Relaxed structures: Lu2CdS4

One point defect at a time was put into Lu2CdS4: Cd-on-S antisite; Lu vacancy. The perfect cell has 28 atoms. Its lattice was held, and the atoms relaxed.

Lu2CdS4 (Fd-3m), relaxed in LDA (VASP):
{"group": "Fd-3m", "origin": 2, "cell": {"a": 10.865}, "sites": [["Cd", "8b", 0.125, 0.125, 0.625], ["Lu", "16c", 0, 0, 0], ["S", "32e", 0.0078, 0.0078, 0.2422]]}

A neutral Cd-on-S antisite in Lu2CdS4 (Fd-3m), 28-atom cell, relaxed in LDA (VASP):
28
Lattice="0 5.4325 -5.4325 0 5.4325 5.4325 10.865 0 0" pbc="T T T"
Lu 4.126 4.084 -4.032
S 1.547 3.987 -3.889
S 6.859 6.766 -1.531
S 1.547 1.543 -1.445
S 4.058 4.012 -1.421
Lu 9.466 6.692 -1.361
Lu 4.126 1.4 -1.348
Lu 1.431 4.117 -1.316
S 9.597 4.121 -1.312
S 1.226 6.757 -1.246
Cd 5.439 5.461 0.029
Cd 0.284 0.162 0.162
S 6.785 9.497 1.073
S 4.231 1.281 1.281
Lu 6.863 1.263 1.263
S 6.859 3.902 1.334
Lu 9.466 4.072 1.26
S 1.226 4.186 1.324
S 9.599 6.7 1.268
Lu 1.388 6.824 1.391
S 9.458 1.523 1.523
S 4.023 6.888 1.455
Cd 2.667 2.657 2.657
Cd 8.107 8.119 2.687
Lu 6.386 3.873 3.873
S 6.785 6.506 4.064
S 3.91 4.196 4.196
Cd 9.22 4.359 4.359

A neutral Lu vacancy in Lu2CdS4 (Fd-3m), 28-atom cell, relaxed in LDA (VASP):
{"group": "P2/m", "cell": {"a": 7.683, "b": 7.683, "c": 10.865, "beta": 90.0}, "sites": [["Cd", "2m", 0.2572, 0, 0.1309], ["Cd", "2n", 0.2411, 0.5, 0.3749], ["Lu", "1b", 0, 0.5, 0], ["Lu", "1c", 0, 0, 0.5], ["Lu", "1e", 0.5, 0.5, 0], ["Lu", "4o", 0.2593, 0.2458, 0.7474], ["S", "2m", 0.0197, 0, 0.7441], ["S", "2m", 0.4898, 0, 0.7278], ["S", "2n", 0.0238, 0.5, 0.7593], ["S", "2n", 0.4905, 0.5, 0.7573], ["S", "4o", 0.2364, 0.2402, 0.5079], ["S", "4o", 0.2511, 0.2641, 0.9926]]}
